Relaxed structures: PdTeSe

Films of PdTeSe with (11-20) faces were cut to different thicknesses. Each has the bulk's composition, and bare surfaces. The in-plane lattice was held at the bulk's, and all atoms relaxed.

The (11-20) surface of PdTeSe (P3m1), 4.0 Å film, relaxed in PBE (VASP):
6
Lattice="5.0192 0 0 0 6.8538 0 0 0 14.9785" pbc="T T F"
Se 3.511 6.282 6.139
Te 1.662 2.856 7.081
Pd 4.865 1.142 7.488
Pd 4.865 4.569 7.49
Te 1.662 6.283 7.897
Se 3.511 2.855 8.839

The (11-20) surface of PdTeSe (P3m1), 7.9 Å film, relaxed in PBE (VASP):
12
Lattice="5.0192 0 0 0 6.8538 0 0 0 18.9355" pbc="T T F"
Te 0.885 3.559 6.271
Se 4.123 5.561 6.36
Pd 4.93 1.11 6.686
Te 1.494 6.845 8.534
Se 3.634 2.331 8.582
Pd 5.012 4.583 8.556
Pd 5.012 1.156 10.379
Te 1.494 3.419 10.401
Se 3.634 5.757 10.354
Pd 4.93 4.537 12.25
Se 4.123 2.134 12.576
Te 0.885 0.132 12.664

The (11-20) surface of PdTeSe (P3m1), 9.9 Å film, relaxed in PBE (VASP):
15
Lattice="5.0192 0 0 0 6.8538 0 0 0 20.914" pbc="T T F"
Te 1.445 3.222 6.662
Se 3.614 5.914 6.706
Pd 4.972 1.116 6.891
Se 3.426 2.534 8.313
Pd 4.975 4.58 8.423
Te 1.591 6.666 8.433
Pd 0.026 1.075 10.457
Te 1.244 3.362 10.457
Se 3.855 5.757 10.457
Pd 4.975 4.58 12.491
Te 1.591 6.666 12.481
Se 3.426 2.534 12.601
Pd 4.972 1.116 14.023
Se 3.614 5.914 14.209
Te 1.445 3.222 14.253
